Tetragonal Sr2CaCl6 from first principles

Sr2CaCl6 was modelled from Ba2CaCl6 (I4/mmm; itself made from Ba2ZnF6 by substitution) by replacing Ba by Sr.

Method
PBE: plane-wave DFT (our DFT code), gave the structure
HSE06@PBE: hybrid DFT (GPAW), at the PBE geometry
PET-MAD-S 1.6: machine-learned potential, relaxed for itself

Computing times, on virtual CPUs of a shared Intel Xeon (Granite Rapids) server
Method | k-points | One run
PBE (our DFT code) | 5×5×5 | 21 s on 1 CPU
HSE06@PBE (GPAW) | 3×3×3 | not given
PET-MAD-S 1.6 | n/a | under 1 s on 1 CPU
One run is the wall time to compute the 9-atom cell from scratch, at fixed geometry with those k-points, plus any analysis of its bands, orbitals and charges, which differs between methods.

A machine-learned potential finds that this structure, once disturbed, distorts and gains at least 149 meV per atom. The HSE06@PBE k-mesh misses a band edge, which was reached by a step of 0.10 eV along the PBE bands.

Properties
Property | Method and value
Band gap (eV) | PBE gives 4.13, HSE06@PBE gives 5.37
Formation energy (eV/atom) | PBE gives −2.300, PET-MAD-S 1.6 gives −2.604
Volume per atom (Å³) | PBE gives 29.94, PET-MAD-S 1.6 gives 29.08
Harmonic-mean electron mass (m_e) | PBE gives 0.437
Harmonic-mean hole mass (m_e) | PBE gives 2.24
Highest TO phonon at Γ (cm⁻¹) | PBE gives 269, PET-MAD-S 1.6 gives 290

In PBE the gap is indirect; the valence edge is mainly Cl p; the conduction edge is mainly Cl s and Sr s.

Stability
At 0 K, PBE finds it unstable, with imaginary vibration at the zone centre (down to 59i cm⁻¹).

Structure
data_Sr2CaCl6
_symmetry_space_group_name_H-M 'I4/mmm'
_symmetry_Int_Tables_number 139
_cell_length_a 5.457
_cell_length_b 5.457
_cell_length_c 18.094
_cell_angle_alpha 90
_cell_angle_beta 90
_cell_angle_gamma 90
loop_
_atom_site_label
_atom_site_fract_x
_atom_site_fract_y
_atom_site_fract_z
Cl1 0 0 0.353
Cl2 0 0.5 0
Cl3 0 0.5 0.25
Ca1 0 0 0.5
Sr1 0 0 0.185